Relaxed structures: MnRu3

One point defect at a time was put into MnRu3: Mn vacancy; Ru-on-Mn antisite. The perfect cell has 24 atoms. Its lattice was held, and the atoms relaxed.

MnRu3 (P63/mmc), relaxed in PBEsol (VASP):
{"group": "P6_3/mmc", "cell": {"a": 5.294, "c": 4.163}, "sites": [["Mn", "2c", "1/3", "2/3", 0.25], ["Ru", "6h", 0.1706, 0.3412, 0.75]]}

A neutral Mn vacancy in MnRu3 (P63/mmc), 24-atom cell, spin-polarized, relaxed in PBEsol (VASP):
{"group": "R32", "cell": {"a": 9.169, "c": 12.489}, "sites": [["Mn", "6c", 0, 0, 0.3346], ["Mn", "9e", 0, 0.6659, 0.5], ["Ru", "9d", 0, 0.5018, 0], ["Ru", "9e", 0, 0.1624, 0.5], ["Ru", "18f", 0.0012, 0.161, 0.1657], ["Ru", "18f", 0.0027, 0.5044, 0.3342]]}

A neutral Ru-on-Mn antisite in MnRu3 (P63/mmc), 24-atom cell, spin-polarized, relaxed in PBEsol (VASP):
{"group": "R32", "cell": {"a": 9.169, "c": 12.489}, "sites": [["Mn", "6c", 0, 0, 0.3336], ["Mn", "9e", 0, 0.6667, 0.5], ["Ru", "3a", 0, 0, 0], ["Ru", "9d", 0, 0.5039, 0], ["Ru", "9e", 0, 0.1625, 0.5], ["Ru", "18f", 0, 0.1645, 0.1684], ["Ru", "18f", 0.0022, 0.5049, 0.3331]]}
